PtCu4Hg (P6/mmm)

PtCu4Hg was derived from PtCu4Zn (P6/mmm) by replacing Zn by Hg.

We optimised the atoms and lattice with plane-wave r2SCAN in our DFT code, keeping the symmetry. For comparison we relaxed it with the hybrid HSE06 (our DFT code), PBEsol (our DFT code) and the machine-learned potential PET-OMAD-S.

Computing times, on virtual CPUs of a shared AMD EPYC server
Method | k-points | One run
r2SCAN (our DFT code) | 11×11×8 | 58 s on 1 CPU
r2SCAN (VASP) | 11×11×8 | not given
PBEsol (our DFT code) | 11×11×8 | 30 s on 1 CPU
rMS-RPBEl (VASP) | 11×11×8 | not given
r2SCAN+SOC (our DFT code) | 11×11×8 | 81 s on 1 CPU
HSE06 (our DFT code) | 9×9×7 | 27 s on 8 CPUs
PET-OMAD-S | n/a | under 1 s on 1 CPU
One run is the wall time to compute the 6-atom cell from scratch, at fixed geometry with those k-points, plus any analysis of its bands, orbitals and charges, which differs between methods.

HSE06 tends to make a metal's bands too wide and its moments too large, so a GGA is often nearer to measurement. The density of states is a broadened average over interpolated bands, and can be 20% or more from the value at the Fermi level itself.

The crystal is hexagonal (P6/mmm). Its primitive cell in POSCAR format:
PtCu4Hg
1.0
4.177 0 0
-2.0885 3.6174 0
0 0 5.4717
Cu Hg Pt
4 1 1
Direct
0.3333 0.6667 0.2288
0.6667 0.3333 0.7712
0.6667 0.3333 0.2288
0.3333 0.6667 0.7712
0 0 0.5
0 0 0

At 0 K, r2SCAN finds a vibration that is very soft or unstable.

Property | Method and value
Formation energy (eV/atom) | r2SCAN gives 0.008, HSE06 gives −0.073, PBEsol gives 0.002, PET-OMAD-S gives −0.014
Volume per atom (Å³) | r2SCAN gives 13.78, HSE06 gives 14.09, PBEsol gives 13.51, PET-OMAD-S gives 13.50
Bulk modulus (GPa) | HSE06 gives 129, PBEsol gives 159, PET-OMAD-S gives 148
Density of states at E_F (states/eV per atom) | r2SCAN gives 0.29, HSE06 gives 0.23, PBEsol gives 0.31
Shear modulus (GPa) | PBEsol gives 48, PET-OMAD-S gives 47
Debye temperature from elasticity (K) | PBEsol gives 268, PET-OMAD-S gives 263
Highest phonon at Γ (cm⁻¹) | r2SCAN gives 232, HSE06 gives 221, PBEsol gives 241, PET-OMAD-S gives 238

It has no band gap in r2SCAN. It has none in HSE06 either. BLYP in the program VASP disagrees on the volume per atom, giving 15.55 Å³.